Relaxed structures: ZrTiGe2

Films of ZrTiGe2 with (11-20) faces were cut to different thicknesses. Each has the bulk's composition, and bare surfaces. Indices refer to the conventional cell of the ordered crystal (R-3m). On the cubic axes of the simpler crystal in which Ti and Zr aren't told apart, (11-20) is of the type {110}. The in-plane lattice was held at the bulk's, and all atoms relaxed.

The (11-20) surface of ZrTiGe2 (R-3m), 3.8 Å film, relaxed in PBE (Quantum ESPRESSO):
8
Lattice="6.4236 -0.0014 0 -2.267 6.2107 0 0 0 14.9075" pbc="T T F"
Ge 1.11 1.463 6.273
Ge 3.047 4.747 6.273
Zr -1.133 3.105 6.738
Ti 3.212 -0.001 7
Ti 2.078 3.105 7.907
Zr 0 0 8.169
Ge 4.18 1.641 8.634
Ge -0.023 4.568 8.634

The (11-20) surface of ZrTiGe2 (R-3m), 5.7 Å film, relaxed in PBE (Quantum ESPRESSO):
12
Lattice="6.4236 -0.0014 0 -2.267 6.2107 0 0 0 16.8151" pbc="T T F"
Ge 1.179 1.596 6.289
Ge 2.978 4.613 6.289
Zr -1.133 3.105 6.598
Ti 3.212 -0.001 6.744
Zr 0 0 8.408
Ge 4.194 1.572 8.408
Ti 2.078 3.105 8.408
Ge -0.038 4.638 8.408
Ti 3.212 -0.001 10.071
Zr -1.133 3.105 10.217
Ge 1.179 1.596 10.526
Ge 2.978 4.613 10.526

The (11-20) surface of ZrTiGe2 (R-3m), 7.6 Å film, relaxed in PBE (Quantum ESPRESSO):
16
Lattice="6.4236 -0.0014 0 -2.267 6.2107 0 0 0 18.7226" pbc="T T F"
Ge 1.203 1.615 6.222
Ge 2.954 4.594 6.222
Zr -1.133 3.105 6.713
Ti 3.212 -0.001 6.831
Zr 0 0 8.276
Ti 2.078 3.105 8.344
Ge 4.177 1.553 8.535
Ge -0.02 4.657 8.535
Ge 1.113 1.551 10.188
Ge 3.044 4.658 10.188
Ti 3.212 -0.001 10.378
Zr -1.133 3.105 10.447
Ti 2.078 3.105 11.891
Zr 0 0 12.01
Ge 4.087 1.489 12.5
Ge 0.069 4.72 12.5
